InGa4N4Sb (Cm)

This crystal was built from InGa4As4Sb (Cm; itself made from GaAs by substitution) by replacing As by N.

Method
r2SCAN: meta-GGA DFT (VASP), gave the structure
SevenNet-l3i5: machine-learned potential, relaxed for itself

Computing times, on virtual CPUs of a shared Intel Xeon server
Method | k-points | One run
r2SCAN (VASP) | 9×9×9 | 3.9 min on 16 CPUs
HSE06 (VASP) | 5×5×5 | 2.6 h on 16 CPUs
SevenNet-l3i5 | n/a | under 1 s on 1 CPU
One run is the wall time to compute the 10-atom cell from scratch, at fixed geometry with those k-points, plus any analysis of its bands, orbitals and charges, which differs between methods.

The density of states is a broadened average over interpolated bands, and can be 20% or more from the value at the Fermi level itself.

Structure
{"space_group": "Cm (No. 8)", "abc_angstrom": [11.916, 3.279, 8.818], "angles": [90, 121.02, 90], "sites": [["Ga", "2a", 0.9536, 0, 0.0046], ["Ga", "2a", 0.8494, 0, 0.2775], ["Ga", "2a", 0.6123, 0, 0.3869], ["Ga", "2a", 0.1903, 0, 0.7362], ["N", "2a", 0.8013, 0, 0.4559], ["N", "2a", 0.6075, 0, 0.6065], ["N", "2a", 0.3799, 0, 0.863], ["N", "2a", 0.0077, 0, 0.2596], ["In", "2a", 0.4192, 0, 0.6337], ["Sb", "2a", 0.1789, 0, 0.0262]]}

Properties
Method | Formation energy (eV/atom) | Volume per atom (Å³) | Density of states at E_F (states/eV per atom)
r2SCAN | −0.199 | 14.76 | 0.16
SevenNet-l3i5 | −0.017 | 15.28 | n/a

It has no band gap in r2SCAN. With 12×12×12 k-points in place of 9×9×9, r2SCAN gives a density of states at E_F of 0.10 states/eV per atom.

Stability
At 0 K, SevenNet-l3i5 finds no imaginary vibration at the zone centre.